Relaxed structures: Ba2PtPd

Films of Ba2PtPd with (010) faces were cut to different thicknesses. Each has the bulk's composition, and bare surfaces. Indices refer to the conventional cell of the ordered crystal (P21/m). The in-plane lattice was held at the bulk's, and all atoms relaxed.

Ba2PtPd (P21/m), relaxed in PBEsol (VASP) (doubtful: two programs disagree under PBEsol):
{"group": "P2_1/m", "cell": {"a": 6.107, "b": 4.603, "c": 8.634, "beta": 110.65}, "sites": [["Ba", "2e", 0.2062, 0.75, 0.4275], ["Ba", "2e", 0.285, 0.25, 0.0676], ["Pd", "2e", 0.3548, 0.25, 0.7158], ["Pt", "2e", 0.1457, 0.75, 0.7843]]}

Ba2PtPd (P21/m), relaxed in SG4 (VASP):
{"group": "P2_1/m", "cell": {"a": 6.11, "b": 4.603, "c": 8.636, "beta": 110.67}, "sites": [["Ba", "2e", 0.2065, 0.75, 0.4274], ["Ba", "2e", 0.2843, 0.25, 0.0678], ["Pd", "2e", 0.3529, 0.25, 0.7167], ["Pt", "2e", 0.1475, 0.75, 0.7838]]}

The (010) surface of Ba2PtPd (P21/m), 4.6 Å film, relaxed in r2SCAN (VASP):
8
Lattice="8.7992 -0.0061 0 -2.1997 5.8282 0 0 0 15.3015" pbc="T T F"
Ba 3.862 0.567 5.808
Ba 6.017 4.087 6.848
Pd 2.453 3.563 6.873
Pt 6.501 0.991 7.472
Pt 0.099 4.831 7.829
Pd 4.147 2.259 8.429
Ba 0.582 1.735 8.454
Ba 2.737 5.256 9.493

The (010) surface of Ba2PtPd (P21/m), 4.6 Å film, relaxed in PBEsol (VASP):
8
Lattice="8.6345 0.0008 0 -2.1541 5.7149 0 0 0 15.3015" pbc="T T F"
Ba 3.785 0.598 5.792
Pd 2.485 3.606 6.877
Ba 5.907 3.983 6.899
Pt 6.369 0.925 7.478
Pt 0.111 4.791 7.824
Ba 0.574 1.733 8.403
Pd 3.995 2.109 8.424
Ba 2.695 5.118 9.51

The (010) surface of Ba2PtPd (P21/m), 4.6 Å film, relaxed in SG4 (VASP):
8
Lattice="8.636 -0.0028 0 -2.1568 5.7174 0 0 0 15.3015" pbc="T T F"
Ba 3.763 0.617 5.72
Pd 2.619 3.755 6.901
Ba 5.923 3.919 7.003
Pt 6.315 0.818 7.449
Pt 0.164 4.896 7.853
Ba 0.557 1.796 8.299
Pd 3.86 1.96 8.4
Ba 2.716 5.097 9.581

The (010) surface of Ba2PtPd (P21/m), 6.9 Å film, relaxed in r2SCAN (VASP):
12
Lattice="8.7992 -0.0061 0 -2.1997 5.8282 0 0 0 17.6029" pbc="T T F"
Ba 3.452 1.089 6.382
Ba 6.671 4.073 6.414
Pt 6.566 0.863 6.715
Pd 1.047 3.769 6.69
Ba -0.025 1.657 8.801
Pd 5.382 2.256 8.801
Ba 3.271 4.638 8.801
Pt -0.1 5.111 8.801
Pt 6.566 0.863 10.888
Pd 1.047 3.769 10.913
Ba 3.452 1.089 11.221
Ba 6.671 4.073 11.189

The (010) surface of Ba2PtPd (P21/m), 6.9 Å film, relaxed in PBEsol (VASP):
12
Lattice="8.6345 0.0008 0 -2.1541 5.7149 0 0 0 17.6029" pbc="T T F"
Ba 3.377 1.08 6.415
Ba 6.544 4.015 6.445
Pt 6.444 0.849 6.748
Pd 1.041 3.68 6.715
Ba -0.019 1.622 8.801
Pd 5.277 2.225 8.801
Ba 3.217 4.54 8.801
Pt -0.085 5.011 8.801
Pt 6.444 0.849 10.855
Pd 1.041 3.68 10.888
Ba 3.377 1.08 11.188
Ba 6.544 4.015 11.158

The (010) surface of Ba2PtPd (P21/m), 6.9 Å film, relaxed in SG4 (VASP):
12
Lattice="8.636 -0.0028 0 -2.1568 5.7174 0 0 0 17.6029" pbc="T T F"
Ba 3.377 1.082 6.418
Ba 6.539 4.019 6.446
Pt 6.446 0.847 6.742
Pd 1.037 3.68 6.708
Ba -0.021 1.619 8.801
Pd 5.285 2.218 8.801
Ba 3.215 4.545 8.801
Pt -0.08 5.002 8.801
Pt 6.446 0.847 10.861
Pd 1.037 3.68 10.895
Ba 3.377 1.082 11.185
Ba 6.539 4.019 11.157

The (010) surface of Ba2PtPd (P21/m), 9.2 Å film, relaxed in r2SCAN (VASP):
16
Lattice="8.7992 -0.0061 0 -2.1997 5.8282 0 0 0 19.9044" pbc="T T F"
Ba 3.532 0.977 6.346
Ba 6.734 3.982 6.391
Pd 1.162 3.638 6.648
Pt 6.628 0.727 6.707
Pt -0.005 4.997 8.731
Ba -0.002 1.611 8.789
Pd 5.513 2.113 8.834
Ba 3.309 4.582 8.835
Ba 3.29 1.24 11.069
Pd 1.086 3.709 11.07
Ba 6.602 4.211 11.115
Pt 6.605 0.825 11.173
Pt -0.029 5.095 13.198
Pd 5.437 2.184 13.256
Ba -0.134 1.84 13.514
Ba 3.068 4.845 13.558

The (010) surface of Ba2PtPd (P21/m), 9.2 Å film, relaxed in PBEsol (VASP):
16
Lattice="8.6345 0.0008 0 -2.1541 5.7149 0 0 0 19.9044" pbc="T T F"
Ba 3.453 0.984 6.408
Ba 6.61 3.92 6.443
Pd 1.198 3.566 6.707
Pt 6.517 0.718 6.751
Ba 0.007 1.577 8.808
Pt -0.003 4.888 8.752
Pd 5.406 2.071 8.856
Ba 3.271 4.492 8.86
Ba 3.21 1.223 11.045
Pd 1.074 3.645 11.048
Ba 6.474 4.138 11.097
Pt 6.483 0.827 11.153
Pd 5.282 2.15 13.197
Pt -0.036 4.998 13.153
Ba -0.129 1.795 13.462
Ba 3.027 4.731 13.496

The (010) surface of Ba2PtPd (P21/m), 9.2 Å film, relaxed in SG4 (VASP):
16
Lattice="8.636 -0.0028 0 -2.1568 5.7174 0 0 0 19.9044" pbc="T T F"
Ba 3.456 0.986 6.412
Ba 6.607 3.92 6.445
Pt 6.52 0.711 6.746
Pd 1.211 3.573 6.704
Pt 0 4.876 8.748
Ba 0.007 1.575 8.808
Pd 5.417 2.059 8.856
Ba 3.274 4.495 8.867
Ba 3.205 1.219 11.037
Pd 1.062 3.656 11.048
Ba 6.473 4.14 11.096
Pt 6.479 0.838 11.157
Pd 5.269 2.141 13.201
Pt -0.041 5.004 13.158
Ba -0.128 1.794 13.46
Ba 3.024 4.729 13.492
